Relaxed structures: NaBeSb

In NaBeSb, a fraction x of the Na atoms was replaced by Li. Every composition used one cell of 12 atoms with 4 of these sites, and the atoms and the lattice relaxed.

NaBeSb (P4/nmm), relaxed in r2SCAN (VASP):
{"group": "P4/nmm", "origin": 2, "cell": {"a": 4.201, "c": 7.258}, "sites": [["Be", "2a", 0.25, 0.75, 0], ["Na", "2c", 0.25, 0.25, 0.653], ["Sb", "2c", 0.25, 0.25, 0.2032]]}

Na3LiBe4Sb4 (I4mm), relaxed in PBEsol (VASP):
{"group": "I4mm", "cell": {"a": 5.839, "c": 14.486}, "sites": [["Be", "8c", 0.2425, 0.2425, 0.2532], ["Li", "2a", 0, 0, 0.888], ["Na", "2a", 0, 0, 0.4319], ["Na", "4b", 0, 0.5, 0.0752], ["Sb", "2a", 0, 0, 0.1471], ["Sb", "2a", 0, 0, 0.6559], ["Sb", "4b", 0, 0.5, 0.357]]}

Na3LiBe4Sb4 (I4mm), relaxed in r2SCAN (VASP):
{"group": "I4mm", "cell": {"a": 5.879, "c": 14.523}, "sites": [["Be", "8c", 0.2434, 0.2434, 0.2532], ["Li", "2a", 0, 0, 0.8876], ["Na", "2a", 0, 0, 0.4301], ["Na", "4b", 0, 0.5, 0.0761], ["Sb", "2a", 0, 0, 0.1478], ["Sb", "2a", 0, 0, 0.6549], ["Sb", "4b", 0, 0.5, 0.3573]]}

NaLiBe2Sb2 (P4mm), relaxed in HSE06 (VASP):
{"group": "P4mm", "cell": {"a": 4.086, "c": 7.391}, "sites": [["Be", "2c", 0, 0.5, 0.0157], ["Li", "1b", 0.5, 0.5, 0.2774], ["Na", "1a", 0, 0, 0.6476], ["Sb", "1a", 0, 0, 0.2266], ["Sb", "1b", 0.5, 0.5, 0.817]]}

NaLiBe2Sb2 (P4mm), relaxed in PBEsol (VASP):
{"group": "P4mm", "cell": {"a": 4.092, "c": 7.094}, "sites": [["Be", "2c", 0, 0.5, 0.0077], ["Li", "1b", 0.5, 0.5, 0.3137], ["Na", "1a", 0, 0, 0.6502], ["Sb", "1a", 0, 0, 0.2224], ["Sb", "1b", 0.5, 0.5, 0.7983]]}

NaLiBe2Sb2 (P4mm), relaxed in r2SCAN (VASP):
{"group": "P4mm", "cell": {"a": 4.124, "c": 7.086}, "sites": [["Be", "2c", 0, 0.5, 0.006], ["Li", "1b", 0.5, 0.5, 0.3199], ["Na", "1a", 0, 0, 0.6517], ["Sb", "1a", 0, 0, 0.221], ["Sb", "1b", 0.5, 0.5, 0.7955]]}

NaLi3Be4Sb4 (I4mm), relaxed in PBEsol (VASP):
{"group": "I4mm", "cell": {"a": 5.748, "c": 13.543}, "sites": [["Be", "8c", 0.2435, 0.2435, 0.2508], ["Li", "2a", 0, 0, 0.5884], ["Li", "4b", 0, 0.5, 0.4163], ["Na", "2a", 0, 0, 0.0728], ["Sb", "2a", 0, 0, 0.3695], ["Sb", "2a", 0, 0, 0.856], ["Sb", "4b", 0, 0.5, 0.1388]]}

NaLi3Be4Sb4 (I4mm), relaxed in r2SCAN (VASP):
{"group": "I4mm", "cell": {"a": 5.793, "c": 13.651}, "sites": [["Be", "8c", 0.2457, 0.2457, 0.2506], ["Li", "2a", 0, 0, 0.5846], ["Li", "4b", 0, 0.5, 0.4182], ["Na", "2a", 0, 0, 0.0742], ["Sb", "2a", 0, 0, 0.3669], ["Sb", "2a", 0, 0, 0.8568], ["Sb", "4b", 0, 0.5, 0.1394]]}

LiBeSb (P4/nmm), relaxed in HSE06 (VASP):
{"group": "P4/nmm", "origin": 2, "cell": {"a": 4.037, "c": 6.565}, "sites": [["Be", "2a", 0.25, 0.75, 0], ["Li", "2c", 0.25, 0.25, 0.6674], ["Sb", "2c", 0.25, 0.25, 0.2329]]}

LiBeSb (P4/nmm), relaxed in r2SCAN (VASP):
{"group": "P4/nmm", "origin": 2, "cell": {"a": 4.059, "c": 6.592}, "sites": [["Be", "2a", 0.25, 0.75, 0], ["Li", "2c", 0.25, 0.25, 0.6687], ["Sb", "2c", 0.25, 0.25, 0.2329]]}
